Relaxed structures: GaAlP2

In GaAlP2, one Al atom in 7 was replaced by Ni, Zn or Ge. All runs used one cell of 28 atoms, in which the atoms and the lattice relaxed.

Ni substituting for Al in GaAlP2 (R3m), 1 in 7, spin-polarized, relaxed in PBE (VASP):
{"group": "R3", "cell": {"a": 10.258, "c": 18.978}, "sites": [["Al", "9b", 0.0493, 0.8084, 0.6668], ["Al", "9b", 0.1424, 0.4258, 0.0006], ["Ga", "3a", 0, 0, 0.4998], ["Ga", "9b", 0.0471, 0.8106, 0.1651], ["Ga", "9b", 0.1445, 0.4308, 0.5011], ["Ni", "3a", 0, 0, 0.0001], ["P", "3a", 0, 0, 0.3746], ["P", "3a", 0, 0, 0.8812], ["P", "9b", 0.0452, 0.8177, 0.0394], ["P", "9b", 0.0471, 0.8087, 0.5414], ["P", "9b", 0.1427, 0.4286, 0.8753], ["P", "9b", 0.1441, 0.4288, 0.3751]]}

Zn substituting for Al in GaAlP2 (R3m), 1 in 7, relaxed in PBE (VASP):
{"group": "R3", "cell": {"a": 10.272, "c": 19.151}, "sites": [["Al", "9b", 0.0499, 0.2394, 0.6665], ["Al", "9b", 0.141, 0.7137, 0.9994], ["Ga", "3a", 0, 0, 0.5003], ["Ga", "9b", 0.0467, 0.2357, 0.1675], ["Ga", "9b", 0.1424, 0.7148, 0.5015], ["P", "3a", 0, 0, 0.1239], ["P", "3a", 0, 0, 0.6249], ["P", "9b", 0.0469, 0.2385, 0.2921], ["P", "9b", 0.0481, 0.2382, 0.7912], ["P", "9b", 0.1431, 0.7142, 0.6247], ["P", "9b", 0.1433, 0.7154, 0.124], ["Zn", "3a", 0, 0, 0.0004]]}

Ge substituting for Al in GaAlP2 (R3m), 1 in 7, relaxed in PBE (VASP):
{"group": "R3", "cell": {"a": 10.327, "c": 19.058}, "sites": [["Al", "9b", 0.0465, 0.8101, 0.6667], ["Al", "9b", 0.1419, 0.4304, 0.9998], ["Ga", "3a", 0, 0, 0.4997], ["Ga", "9b", 0.0474, 0.8094, 0.167], ["Ga", "9b", 0.1418, 0.4269, 0.5003], ["Ge", "3a", 0, 0, 0.0009], ["P", "3a", 0, 0, 0.3744], ["P", "3a", 0, 0, 0.8741], ["P", "9b", 0.0471, 0.8094, 0.5419], ["P", "9b", 0.0496, 0.8056, 0.0413], ["P", "9b", 0.1429, 0.4289, 0.8751], ["P", "9b", 0.1429, 0.4296, 0.3749]]}
